Relaxed structures: Ti5Nb3CN7

In Ti5Nb3CN7, one Nb atom in 6 (site 2 of 2) was replaced by Mo, Ta or W. All runs used one cell of 32 atoms, in which the atoms and the lattice relaxed.

Ti5Nb3CN7 (Cm), relaxed in r2SCAN:
{"group": "Cm", "cell": {"a": 6.081, "b": 8.648, "c": 6.116, "beta": 90.04}, "sites": [["C", "2a", 0.2549, 0, 0.7442], ["N", "2a", 0.2465, 0.5, 0.7443], ["N", "2a", 0.2473, 0.5, 0.2542], ["N", "2a", 0.2543, 0, 0.255], ["N", "4b", 0.0005, 0.2551, 0.011], ["N", "4b", 0.4994, 0.2507, 0.4896], ["Nb", "2a", 0.0047, 0, 0.9999], ["Nb", "4b", 0.2501, 0.2441, 0.7483], ["Ti", "2a", 0.0055, 0, 0.4975], ["Ti", "2a", 0.4929, 0, 0.0021], ["Ti", "2a", 0.4971, 0, 0.4979], ["Ti", "4b", 0.2485, 0.2467, 0.2535]]}

Ti5Nb3CN7 (Cm), relaxed in PBEsol:
{"group": "Cm", "cell": {"a": 6.041, "b": 8.588, "c": 6.072, "beta": 90.05}, "sites": [["C", "2a", 0.2544, 0, 0.7449], ["N", "2a", 0.2462, 0.5, 0.7443], ["N", "2a", 0.2467, 0.5, 0.2544], ["N", "2a", 0.2541, 0, 0.2544], ["N", "4b", 0.0005, 0.255, 0.0104], ["N", "4b", 0.4996, 0.2507, 0.4901], ["Nb", "2a", 0.0029, 0, 0.0008], ["Nb", "4b", 0.2503, 0.2456, 0.7483], ["Ti", "2a", 0.0045, 0, 0.4969], ["Ti", "2a", 0.4946, 0, 0.0025], ["Ti", "2a", 0.4976, 0, 0.4974], ["Ti", "4b", 0.2491, 0.2484, 0.2534]]}

Ti5Nb3CN7 (Cm), relaxed in HISS:
{"group": "Cm", "cell": {"a": 6.014, "b": 8.573, "c": 6.069, "beta": 90.02}, "sites": [["C", "2a", 0.2554, 0, 0.743], ["N", "2a", 0.2454, 0.5, 0.7431], ["N", "2a", 0.2477, 0.5, 0.2551], ["N", "2a", 0.2557, 0, 0.2572], ["N", "4b", 0.0008, 0.256, 0.0128], ["N", "4b", 0.4994, 0.2503, 0.4873], ["Nb", "2a", 0.0071, 0, 0.0001], ["Nb", "4b", 0.2518, 0.244, 0.7482], ["Ti", "2a", 0.0072, 0, 0.4997], ["Ti", "2a", 0.4897, 0, 0.9993], ["Ti", "2a", 0.4959, 0, 0.4997], ["Ti", "4b", 0.2461, 0.2445, 0.2531]]}

Ti5Nb3CN7 (Cm), relaxed in HSE06:
{"group": "Cm", "cell": {"a": 6.037, "b": 8.597, "c": 6.082, "beta": 90.02}, "sites": [["C", "2a", 0.2551, 0, 0.7435], ["N", "2a", 0.2459, 0.5, 0.7437], ["N", "2a", 0.2473, 0.5, 0.2547], ["N", "2a", 0.2555, 0, 0.2564], ["N", "4b", 0.0006, 0.2556, 0.012], ["N", "4b", 0.4993, 0.2504, 0.4882], ["Nb", "2a", 0.0063, 0, 0.0006], ["Nb", "4b", 0.251, 0.2442, 0.7482], ["Ti", "2a", 0.0066, 0, 0.4979], ["Ti", "2a", 0.4912, 0, 0.0011], ["Ti", "2a", 0.4963, 0, 0.4986], ["Ti", "4b", 0.247, 0.2444, 0.2533]]}

Mo substituting for Nb (site 2 of 2) in Ti5Nb3CN7 (Cm), 1 in 6, relaxed in r2SCAN:
32
Lattice="-6.064 0.0031 -0.002 -3.0277 -4.319 6.122 -3.0322 4.314 6.1162" pbc="T T T"
Ti -2.997 -0.018 0.031
N -4.536 -0.001 1.553
N -1.544 -0.003 1.558
Ti -6.101 0.017 3.038
Ti -3.027 0.023 3.061
Nb -4.496 -2.214 4.58
Nb -7.645 -2.114 4.58
C -7.606 0.007 4.554
N -4.54 0.011 4.563
Nb -7.686 2.125 4.582
Mo -4.413 2.255 4.576
Ti -9.055 0.011 6.126
Nb -6.102 0.006 6.13
N -6.061 2.195 6.126
Nb -3.053 4.281 6.115
N -6.073 -2.206 6.155
N -9.088 -2.126 6.217
N -9.088 2.107 6.235
Ti -4.529 -2.2 7.606
Ti -4.54 2.195 7.649
Ti -7.561 -2.111 7.682
N -7.611 -0.001 7.688
N -4.53 -0.004 7.675
Ti -7.556 2.113 7.718
N -6.037 -2.158 9.063
Ti -9.085 -0.02 9.141
N -6.052 2.148 9.085
N -9.099 2.163 9.142
N -9.084 -2.162 9.169
Ti -6.092 -0.035 9.156
N -10.581 -0.002 10.667
C -7.611 0.004 10.673

Mo substituting for Nb (site 2 of 2) in Ti5Nb3CN7 (Cm), 1 in 6, relaxed in PBEsol:
32
Lattice="-6.0245 0.0018 -0.002 -3.009 -4.2893 6.0683 -3.0115 4.2851 6.0641" pbc="T T T"
Ti -2.987 -0.014 0.027
N -4.503 -0.001 1.54
N -1.534 -0.001 1.543
Ti -6.052 0.013 3.012
Ti -3.007 0.019 3.024
Nb -4.495 -2.185 4.542
Nb -7.564 -2.109 4.537
C -7.556 0.005 4.518
N -4.506 0.015 4.521
Nb -7.614 2.117 4.54
Mo -4.412 2.219 4.536
N -6.034 -2.193 6.111
N -9.028 -2.113 6.147
Ti -9.011 0.01 6.073
Nb -6.048 0 6.079
N -6.02 2.178 6.075
Nb -3.028 4.259 6.072
N -9.032 2.095 6.164
Ti -4.507 -2.166 7.55
Ti -7.513 -2.112 7.616
N -7.558 -0.001 7.614
N -4.497 -0.004 7.609
Ti -7.515 2.115 7.645
Ti -4.512 2.162 7.584
N -6.004 -2.142 9.002
N -6.014 2.134 9.023
N -9.027 -2.149 9.089
Ti -9.023 -0.018 9.063
Ti -6.045 -0.027 9.076
N -9.04 2.147 9.053
N -10.513 -0.003 10.578
C -7.557 -0.003 10.584

Mo substituting for Nb (site 2 of 2) in Ti5Nb3CN7 (Cm), 1 in 6, relaxed in HSE06:
32
Lattice="-6.0266 0.0038 -0.002 -3.0087 -4.2938 6.0866 -3.014 4.2892 6.0806" pbc="T T T"
Ti -2.971 -0.017 0.034
N -4.507 0.001 1.55
N -1.541 -0.003 1.553
Ti -6.075 0.013 3.018
Ti -3.008 0.036 3.052
C -7.561 0.008 4.522
N -4.511 0.006 4.535
Mo -4.389 2.239 4.544
Nb -4.465 -2.198 4.555
Nb -7.618 -2.103 4.553
Nb -7.648 2.114 4.556
N -6.041 -2.197 6.119
Ti -8.986 0.014 6.086
Nb -6.08 0.003 6.105
N -6.029 2.186 6.093
Nb -3.033 4.256 6.084
N -9.027 -2.11 6.189
N -9.028 2.094 6.202
Ti -4.492 -2.203 7.548
Ti -7.504 -2.078 7.644
N -4.501 -0.004 7.633
Ti -4.505 2.199 7.588
N -7.575 0 7.656
Ti -7.5 2.082 7.68
N -5.989 -2.146 9.002
N -6.011 2.138 9.023
N -9.031 -2.147 9.111
Ti -9.026 -0.015 9.085
Ti -6.057 -0.046 9.103
N -9.047 2.149 9.085
N -10.511 -0.003 10.602
C -7.564 0.01 10.612

Ta substituting for Nb (site 2 of 2) in Ti5Nb3CN7 (Cm), 1 in 6, relaxed in r2SCAN:
32
Lattice="-6.0854 -0.002 -0.002 -3.0421 -4.3233 6.1082 -3.0393 4.3223 6.1088" pbc="T T T"
Ti -2.996 0.01 0.017
N -4.544 -0.004 1.55
N -1.543 0.002 1.557
Ti -6.122 -0.013 3.031
Ti -3.019 -0.014 3.036
C -7.635 -0.004 4.544
N -4.545 0.023 4.549
Nb -4.556 -2.216 4.567
Nb -7.613 -2.119 4.575
Nb -7.609 2.109 4.575
Ta -4.558 2.21 4.566
Nb -3.062 -4.311 6.106
Ti -9.08 -0.013 6.123
Nb -6.122 -0.011 6.115
N -6.071 -2.208 6.174
N -9.146 -2.116 6.182
N -3.078 2.114 6.16
N -6.051 2.201 6.152
Ti -7.596 -2.138 7.615
Ti -7.594 2.135 7.603
Ti -4.556 -2.184 7.706
N -7.636 -0.001 7.666
N -4.546 -0.004 7.663
Ti -4.553 2.183 7.692
N -9.093 -2.174 9.118
N -6.11 -2.157 9.115
Ti -9.109 0.01 9.148
Ti -6.118 0.013 9.144
N -9.108 2.166 9.099
N -6.09 2.155 9.092
N -10.62 -0.003 10.651
C -7.632 -0.014 10.655

Ta substituting for Nb (site 2 of 2) in Ti5Nb3CN7 (Cm), 1 in 6, relaxed in PBEsol:
32
Lattice="-6.0443 -0.0017 -0.0026 -3.0208 -4.2948 6.0666 -3.0183 4.2937 6.0671" pbc="T T T"
Ti -2.992 0.006 0.017
N -4.511 -0.004 1.543
N -1.532 0.001 1.541
Ti -6.073 -0.012 3.008
Ti -3.001 -0.008 3.012
Nb -4.528 -2.186 4.536
Nb -7.561 -2.116 4.542
C -7.58 -0.004 4.516
N -4.512 0.018 4.518
Nb -7.558 2.108 4.542
Ta -4.529 2.183 4.535
Nb -3.031 -4.283 6.071
N -6.032 -2.191 6.128
N -9.081 -2.103 6.134
Ti -9.028 -0.012 6.084
Nb -6.069 -0.007 6.077
N -3.049 2.103 6.119
N -6.017 2.186 6.112
Ti -4.525 -2.162 7.64
Ti -7.546 -2.137 7.57
N -7.581 -0.001 7.612
N -4.511 -0.003 7.609
Ti -7.544 2.132 7.565
Ti -4.526 2.159 7.632
N -6.047 2.141 9.035
N -9.05 2.151 9.039
N -9.038 -2.158 9.054
N -6.061 -2.144 9.051
Ti -9.051 0.01 9.081
Ti -6.066 0.007 9.077
N -10.547 -0.003 10.578
C -7.577 -0.01 10.585

Ta substituting for Nb (site 2 of 2) in Ti5Nb3CN7 (Cm), 1 in 6, relaxed in HSE06:
32
Lattice="-6.0426 -0.0028 -0.0011 -3.0222 -4.2975 6.0826 -3.0182 4.296 6.0835" pbc="T T T"
Ti -2.961 0.011 0.021
N -4.509 -0.005 1.549
N -1.53 0.002 1.552
Ti -6.089 -0.016 3.017
Ti -2.995 -0.017 3.034
Nb -4.445 -2.201 4.547
C -7.574 -0.007 4.524
N -4.522 0.018 4.531
Ta -4.469 2.195 4.548
Nb -7.631 -2.117 4.558
Nb -7.614 2.104 4.556
Nb -3.033 -4.285 6.076
N -6.031 -2.198 6.118
Ti -9.01 -0.014 6.088
Nb -6.095 -0.01 6.106
N -6.014 2.192 6.103
N -9.086 -2.1 6.203
N -9.102 2.094 6.177
Ti -7.54 -2.122 7.58
N -7.594 -0.001 7.649
N -4.514 -0.005 7.635
Ti -7.539 2.116 7.561
Ti -4.533 -2.162 7.679
Ti -4.529 2.16 7.657
N -6.071 -2.145 9.035
N -6.049 2.142 9.009
N -9.033 -2.163 9.1
Ti -9.041 0.011 9.104
Ti -6.079 0.014 9.112
N -9.046 2.152 9.087
N -10.53 -0.004 10.598
C -7.584 -0.01 10.609

W substituting for Nb (site 2 of 2) in Ti5Nb3CN7 (Cm), 1 in 6, relaxed in r2SCAN:
32
Lattice="-6.0634 0.0004 -0.002 -3.0294 -4.3194 6.1206 -3.03 4.3121 6.1152" pbc="T T T"
Ti -2.991 -0.01 0.033
N -4.532 -0.004 1.551
N -1.54 -0.003 1.558
Ti -6.103 0.005 3.035
Ti -3.02 0.01 3.057
N -6.033 2.152 3.067
Nb -4.494 -2.224 4.578
Nb -7.64 -2.118 4.58
C -7.605 0.003 4.553
N -4.538 0.036 4.563
Nb -7.686 2.121 4.583
W -4.408 2.259 4.574
Ti -9.048 -0.003 6.129
Nb -6.106 -0.006 6.13
N -6.034 2.189 6.104
Nb -3.046 4.288 6.114
N -6.066 -2.209 6.156
N -9.098 -2.128 6.219
N -9.113 2.098 6.226
Ti -4.54 -2.198 7.636
Ti -7.563 -2.116 7.66
N -7.612 -0.005 7.686
N -4.53 -0.007 7.674
Ti -7.563 2.113 7.688
Ti -4.543 2.189 7.67
N -6.061 -2.162 9.069
Ti -9.087 -0.015 9.138
N -6.059 2.146 9.08
N -9.09 2.159 9.138
Ti -6.093 -0.025 9.151
N -10.575 -0.006 10.665
C -7.611 -0.009 10.669

W substituting for Nb (site 2 of 2) in Ti5Nb3CN7 (Cm), 1 in 6, relaxed in PBEsol:
32
Lattice="-6.0255 -0.0002 -0.0018 -3.0111 -4.2909 6.069 -3.0108 4.2857 6.0655" pbc="T T T"
Ti -2.985 -0.005 0.029
N -4.501 -0.002 1.541
N -1.531 -0.001 1.543
Ti -6.057 0.001 3.009
Ti -3.003 0.008 3.022
N -5.999 2.137 3.039
Nb -4.485 -2.192 4.539
Nb -7.574 -2.115 4.541
C -7.557 0.001 4.519
N -4.508 0.035 4.523
Nb -7.617 2.114 4.544
W -4.41 2.225 4.534
N -6.028 -2.194 6.11
Ti -9.006 -0.003 6.079
Nb -6.054 -0.01 6.083
N -5.999 2.175 6.058
Nb -3.021 4.268 6.074
N -9.041 -2.114 6.156
N -9.057 2.09 6.159
Ti -4.515 -2.17 7.583
Ti -7.518 -2.118 7.598
N -7.561 -0.004 7.616
N -4.498 -0.005 7.611
Ti -7.521 2.116 7.617
Ti -4.516 2.162 7.605
N -6.026 -2.146 9.01
N -6.023 2.134 9.017
Ti -9.028 -0.01 9.064
Ti -6.046 -0.018 9.074
N -9.034 2.145 9.058
N -10.509 -0.005 10.579
C -7.558 -0.01 10.584

W substituting for Nb (site 2 of 2) in Ti5Nb3CN7 (Cm), 1 in 6, relaxed in HISS:
32
Lattice="-6.0025 0.0019 -0.0026 -2.9973 -4.2759 6.0806 -2.9999 4.2723 6.0767" pbc="T T T"
Ti -2.943 -0.004 0.041
N -4.486 -0.002 1.547
N -1.528 -0.006 1.552
Ti -6.059 0.01 3.01
N -5.971 2.133 3.044
Ti -2.988 0.021 3.055
Nb -4.421 -2.197 4.544
C -7.522 0.003 4.512
N -4.493 0.032 4.532
W -4.349 2.239 4.541
Nb -7.616 -2.104 4.55
Nb -7.634 2.107 4.555
N -6.01 -2.192 6.103
Ti -8.928 0.004 6.077
Nb -6.073 -0.007 6.109
N -5.98 2.178 6.066
Nb -3.009 4.246 6.072
N -9.006 -2.096 6.205
N -9.016 2.076 6.204
Ti -4.48 -2.175 7.576
Ti -7.472 -2.078 7.604
N -4.486 0 7.631
Ti -7.47 2.081 7.637
Ti -4.488 2.17 7.609
N -7.55 0 7.665
N -5.989 -2.141 8.987
N -5.994 2.128 8.991
Ti -8.996 -0.012 9.075
Ti -6.043 -0.034 9.105
N -9.001 2.142 9.08
N -10.46 -0.004 10.584
C -7.541 0.003 10.604

W substituting for Nb (site 2 of 2) in Ti5Nb3CN7 (Cm), 1 in 6, relaxed in HSE06:
32
Lattice="-6.0268 0.0006 -0.0027 -3.0103 -4.2944 6.0883 -3.0112 4.2877 6.0832" pbc="T T T"
Ti -2.961 -0.008 0.04
N -4.503 -0.003 1.548
N -1.536 -0.003 1.553
Ti -6.079 0.002 3.01
N -5.998 2.14 3.046
Ti -3.003 0.018 3.051
C -7.558 0.001 4.524
N -4.511 0.032 4.537
W -4.381 2.244 4.548
Nb -4.452 -2.208 4.554
Nb -7.621 -2.11 4.554
Nb -7.651 2.11 4.557
N -6.034 -2.2 6.119
Ti -8.978 0.001 6.096
Nb -6.082 -0.008 6.109
N -6.003 2.18 6.073
Nb -3.023 4.265 6.083
N -9.041 -2.111 6.198
N -9.053 2.086 6.199
Ti -4.502 -2.197 7.585
Ti -7.508 -2.086 7.624
N -4.501 -0.006 7.637
Ti -7.506 2.086 7.648
Ti -4.51 2.186 7.618
N -7.576 -0.005 7.66
N -6.015 -2.151 9.011
N -6.018 2.136 9.017
Ti -9.031 -0.01 9.088
Ti -6.062 -0.031 9.1
N -9.035 2.146 9.089
N -10.506 -0.007 10.604
C -7.564 -0.003 10.613
